Relaxed structures: La2CdMoO6

Biaxial strain was applied to La2CdMoO6 in the (0001) plane. Positive strain is tensile. The atoms and the rest of the lattice relaxed, so that the only stress is the imposed one.

La2CdMoO6 (R-3), -1% biaxial strain in the (0001) plane, spin-polarized, relaxed in PBEsol (Quantum ESPRESSO):
{"group": "R-3", "cell": {"a": 5.859, "c": 13.667}, "sites": [["Cd", "3b", 0, 0, 0.5], ["La", "6c", 0, 0, 0.2388], ["Mo", "3a", 0, 0, 0], ["O", "18f", 0.032, 0.412, 0.7505]]}

La2CdMoO6 (R-3), -2% biaxial strain in the (0001) plane, spin-polarized, relaxed in PBEsol (Quantum ESPRESSO):
{"group": "R-3", "cell": {"a": 5.8, "c": 13.831}, "sites": [["Cd", "3b", 0, 0, 0.5], ["La", "6c", 0, 0, 0.2391], ["Mo", "3a", 0, 0, 0], ["O", "18f", 0.0306, 0.4131, 0.7502]]}

La2CdMoO6 (R-3), -3% biaxial strain in the (0001) plane, spin-polarized, relaxed in PBEsol (Quantum ESPRESSO):
{"group": "R-3", "cell": {"a": 5.74, "c": 14.015}, "sites": [["Cd", "3b", 0, 0, 0.5], ["La", "6c", 0, 0, 0.2393], ["Mo", "3a", 0, 0, 0], ["O", "18f", 0.0293, 0.4145, 0.75]]}

La2CdMoO6 (R-3), -3% biaxial strain in the (0001) plane, other dimensions held, spin-polarized, relaxed in PBEsol (Quantum ESPRESSO):
{"group": "R-3", "cell": {"a": 5.74, "c": 13.522}, "sites": [["Cd", "3b", 0, 0, 0.5], ["La", "6c", 0, 0, 0.2434], ["Mo", "3a", 0, 0, 0], ["O", "18f", 0.0258, 0.4118, 0.7493]]}
